Relaxed structures: InGaAlP3

One point defect at a time was put into InGaAlP3: P vacancy (next to 1 Al, 2 Ga and 1 In); Ga vacancy; P-on-Ga antisite. The perfect cell has 24 atoms. Its lattice was held, and the atoms relaxed.

InGaAlP3 (P21), relaxed in r2SCAN+D4:
{"group": "P2_1", "cell": {"a": 3.937, "b": 6.491, "c": 10.43, "beta": 100.88}, "sites": [["Al", "2a", 0.2217, 0.9997, 0.4432], ["Ga", "2a", 0.4436, 0.5009, 0.8875], ["In", "2a", 0.1119, 0.5018, 0.2236], ["P", "2a", 0.1117, 0.8936, 0.223], ["P", "2a", 0.2287, 0.3661, 0.4575], ["P", "2a", 0.4503, 0.8629, 0.901]]}

A neutral P vacancy (next to 1 Al, 2 Ga and 1 In) in InGaAlP3 (P21), 24-atom cell, spin-polarized, relaxed in r2SCAN:
23
Lattice="3.9503 0 6.5165 3.9503 0 -6.5165 -1.9751 10.273 0" pbc="T T T"
In 1.975 7.806 -3.917
Ga 1.978 1.132 -3.26
Al 3.973 4.576 -3.14
P 3.963 2.282 -2.556
P 0.157 9.179 -2.492
P 3.792 9.159 -2.479
P 1.971 5.6 -2.37
Ga 0.233 9.186 -0.148
Ga 3.759 9.155 -0.124
In -0.013 2.312 -0.003
In 3.953 2.35 0.003
Al 1.967 5.723 0.001
Al 5.928 5.835 0.271
P 1.972 7.95 0.779
P 1.974 1.01 0.874
P 5.915 1.004 0.879
P 0.024 4.712 0.967
P 3.922 4.747 0.975
Ga 1.971 1.1 3.257
Al 3.927 4.566 3.378
In 1.976 8.012 3.363
P 3.936 2.26 3.961
P 1.978 5.636 4.344

A neutral P vacancy (next to 1 Al, 2 Ga and 1 In) in InGaAlP3 (P21), 24-atom cell, spin-polarized, relaxed in PBEsol (doubtful):
23
Lattice="3.9393 -0.0001 6.4908 3.9393 -0.0001 -6.4908 -1.9699 10.2442 0" pbc="T T T"
In 1.957 7.813 -3.888
Ga 1.972 1.125 -3.235
Al 3.967 4.565 -3.133
P 3.952 2.273 -2.541
P 0.154 9.145 -2.467
P 3.779 9.127 -2.467
P 1.971 5.604 -2.382
Ga 0.153 9.109 -0.117
Ga 3.762 9.124 -0.118
In -0.007 2.311 0.002
In 3.944 2.328 0.009
Al 1.971 5.709 -0.008
Al 5.922 5.841 0.247
P 1.967 7.931 0.779
P 1.966 0.998 0.875
P 5.909 0.999 0.884
P 0.028 4.705 0.954
P 3.926 4.735 0.956
Ga 1.967 1.099 3.249
In 1.972 7.987 3.341
Al 3.92 4.557 3.353
P 3.927 2.255 3.947
P 1.978 5.621 4.315

A neutral P vacancy (next to 1 Al, 2 Ga and 1 In) in InGaAlP3 (P21), 24-atom cell, spin-polarized, relaxed in r2SCAN+D4:
23
Lattice="3.9373 0 6.4907 3.9373 0 -6.4907 -1.9686 10.2426 0" pbc="T T T"
In 1.97 7.792 -3.907
Ga 1.971 1.129 -3.245
Al 3.958 4.565 -3.128
P 3.95 2.277 -2.545
P 3.779 9.13 -2.468
P 0.156 9.151 -2.481
P 1.963 5.591 -2.367
Ga 3.765 9.111 -0.116
Ga 0.227 9.153 -0.144
In -0.015 2.308 -0.002
In 3.944 2.34 0.005
Al 1.959 5.705 -0.001
Al 5.906 5.83 0.268
P 1.966 7.923 0.777
P 1.967 1.005 0.871
P 5.899 0.993 0.877
P 0.019 4.701 0.961
P 3.909 4.733 0.969
Ga 1.964 1.097 3.246
In 1.968 7.986 3.347
Al 3.912 4.555 3.363
P 3.923 2.254 3.945
P 1.97 5.62 4.328

A neutral Ga vacancy in InGaAlP3 (P21), 24-atom cell, relaxed in r2SCAN:
23
Lattice="3.9503 0 6.5165 3.9503 0 -6.5165 -1.9751 10.273 0" pbc="T T T"
P 1.993 8.06 -5.833
Ga 1.978 1.161 -3.332
Al 3.956 4.558 -3.258
In 2.036 8.027 -3.276
P 3.957 2.279 -2.568
P 1.973 5.592 -2.408
P -0.003 9.265 -2.393
P 3.947 9.248 -2.149
In -0.038 2.241 -0.002
In 4.017 2.25 0
Al 1.975 5.729 -0.022
Al 5.928 5.772 -0.005
Ga -0.016 9.163 -0.045
P 1.884 8.001 0.702
P 5.942 0.841 0.844
P 1.992 1.034 0.914
P -0.008 4.688 0.862
P 3.962 4.702 0.854
Al 3.951 4.559 3.249
In 1.908 8.025 3.249
Ga 1.982 1.085 3.298
P 3.954 2.283 3.948
P 1.981 5.595 4.119

A neutral Ga vacancy in InGaAlP3 (P21), 24-atom cell, relaxed in PBEsol:
23
Lattice="3.9393 -0.0001 6.4908 3.9393 -0.0001 -6.4908 -1.9699 10.2442 0" pbc="T T T"
Ga 1.971 1.131 -3.342
In 2.035 8.013 -3.285
Al 3.946 4.548 -3.246
P 3.94 2.261 -2.561
P 1.969 5.59 -2.401
P -0.004 9.227 -2.37
P 3.937 9.201 -2.067
In -0.045 2.236 0.01
In 4.019 2.221 0.005
Al 1.983 5.744 -0.013
Al 5.901 5.8 0.006
Ga -0.02 9.104 -0.017
P 5.824 8.116 0.649
P 1.976 8.051 0.666
P 5.933 0.733 0.797
P 3.957 4.672 0.845
P 1.985 1.02 0.925
P -0.011 4.694 0.851
Al 3.938 4.546 3.238
In 1.895 8.011 3.213
Ga 1.976 1.06 3.308
P 3.95 2.264 3.935
P 1.974 5.593 4.103

A neutral Ga vacancy in InGaAlP3 (P21), 24-atom cell, relaxed in r2SCAN+D4:
23
Lattice="3.9373 0 6.4907 3.9373 0 -6.4907 -1.9686 10.2426 0" pbc="T T T"
Ga 1.973 1.149 -3.322
In 2.027 8.002 -3.269
Al 3.943 4.545 -3.246
P 3.944 2.271 -2.559
P 1.967 5.576 -2.399
P -0.003 9.235 -2.377
P 3.933 9.213 -2.127
In -0.04 2.237 0.002
In 4.007 2.238 0.001
Al 1.972 5.721 -0.019
Al 5.902 5.767 -0.005
Ga -0.016 9.129 -0.035
P 1.91 7.998 0.686
P 5.896 8.056 0.672
P 5.926 0.81 0.832
P 1.985 1.029 0.916
P -0.012 4.683 0.856
P 3.949 4.684 0.85
Al 3.937 4.544 3.237
In 1.903 8.002 3.228
Ga 1.976 1.078 3.292
P 3.944 2.273 3.933
P 1.975 5.579 4.101

A neutral P-on-Ga antisite in InGaAlP3 (P21), 24-atom cell, relaxed in r2SCAN:
24
Lattice="3.9503 0 6.5165 3.9503 0 -6.5165 -1.9751 10.273 0" pbc="T T T"
Ga 2.019 1.097 -3.319
Al 3.946 4.561 -3.265
In 2.052 8.028 -3.218
P 3.97 2.283 -2.603
P 1.985 5.603 -2.382
P 0.002 9.228 -2.381
P 4.039 9.348 -2.251
In 0.064 2.296 -0.061
In 3.998 2.279 -0.048
Al 1.883 5.685 0.022
Al 5.885 5.769 0.02
Ga -0.022 9.145 -0.023
P 3.948 9.133 -0.008
P 5.902 8.103 0.688
P 6.018 0.946 0.797
P 1.629 7.823 0.842
P 2.024 1.03 0.889
P -0.078 4.654 0.869
P 3.919 4.698 0.855
Ga 2.037 1.214 3.243
Al 3.972 4.583 3.242
In 1.952 7.925 3.288
P 4.032 2.31 3.898
P 1.98 5.535 4.165

A neutral P-on-Ga antisite in InGaAlP3 (P21), 24-atom cell, relaxed in PBEsol:
24
Lattice="3.9393 -0.0001 6.4908 3.9393 -0.0001 -6.4908 -1.9699 10.2442 0" pbc="T T T"
P 2.022 8.004 -5.757
Ga 1.974 1.109 -3.287
Al 3.933 4.549 -3.25
In 2.019 7.958 -3.211
P 3.929 2.278 -2.591
P 1.972 5.563 -2.362
P -0.006 9.197 -2.374
P 3.948 9.296 -2.267
In 0.014 2.279 -0.052
In 3.944 2.289 -0.052
Al 1.948 5.705 0.02
Al 5.916 5.735 0.014
P 3.931 9.049 0.036
Ga -0.001 9.118 -0.027
P 1.868 7.952 0.748
P 5.919 0.942 0.823
P 1.981 1.031 0.871
P -0.015 4.665 0.862
P 3.945 4.692 0.855
Ga 1.981 1.188 3.221
Al 3.95 4.557 3.236
In 1.92 7.938 3.276
P 3.964 2.287 3.896
P 1.971 5.544 4.127

A neutral P-on-Ga antisite in InGaAlP3 (P21), 24-atom cell, relaxed in r2SCAN+D4:
24
Lattice="3.9373 0 6.4907 3.9373 0 -6.4907 -1.9686 10.2426 0" pbc="T T T"
Ga 2.013 1.095 -3.309
Al 3.934 4.547 -3.252
In 2.05 8.004 -3.21
P 3.957 2.276 -2.593
P 1.98 5.588 -2.374
P 0.005 9.202 -2.375
P 4.027 9.32 -2.238
In 0.064 2.288 -0.061
In 3.986 2.275 -0.047
Al 1.875 5.666 0.02
Al 5.865 5.755 0.022
Ga -0.022 9.123 -0.026
P 3.928 9.102 -0.005
P 5.88 8.082 0.682
P 5.997 0.941 0.791
P 1.614 7.795 0.843
P 2.019 1.027 0.888
P -0.08 4.639 0.865
P 3.905 4.686 0.851
Ga 2.031 1.21 3.234
Al 3.96 4.571 3.23
In 1.948 7.9 3.279
P 4.021 2.303 3.882
P 1.975 5.517 4.15
